Relaxed structures: NiAl

The amount of Fe in strained NiAl was varied, by putting it in place of one Ni atom in cells of 32, 16 and 8 atoms. In each cell the atoms and the lattice normal to the strained plane relaxed.

Fe substituting for Ni in NiAl (P4/mmm), under -1% of biaxial strain in the (001) plane, 6.25% Fe, relaxed in PBE (VASP):
{"group": "I4/mmm", "cell": {"a": 8.101, "c": 11.715}, "sites": [["Al", "16n", 0, 0.249, 0.3751], ["Al", "16n", 0, 0.2492, 0.1241], ["Fe", "2a", 0, 0, 0], ["Ni", "2b", 0, 0, 0.5], ["Ni", "4c", 0, 0.5, 0], ["Ni", "4d", 0, 0.5, 0.25], ["Ni", "4e", 0, 0, 0.2466], ["Ni", "8f", 0.25, 0.25, 0.25], ["Ni", "8h", 0.2485, 0.2485, 0]]}

Fe substituting for Ni in NiAl (P4/mmm), under -1% of biaxial strain in the (001) plane, 12.5% Fe, spin-polarized, relaxed in PBE (VASP):
{"group": "I4/mmm", "cell": {"a": 8.101, "c": 5.846}, "sites": [["Al", "16n", 0, 0.249, 0.2492], ["Fe", "2a", 0, 0, 0], ["Ni", "2b", 0, 0, 0.5], ["Ni", "4c", 0, 0.5, 0], ["Ni", "8h", 0.2487, 0.2487, 0]]}

Fe substituting for Ni in NiAl (P4/mmm), under -1% of biaxial strain in the (001) plane, 25% Fe, spin-polarized, relaxed in PBE (VASP):
{"group": "I4/mmm", "cell": {"a": 5.728, "c": 5.843}, "sites": [["Al", "8f", 0.25, 0.25, 0.25], ["Fe", "2a", 0, 0, 0], ["Ni", "2b", 0, 0, 0.5], ["Ni", "4c", 0, 0.5, 0]]}
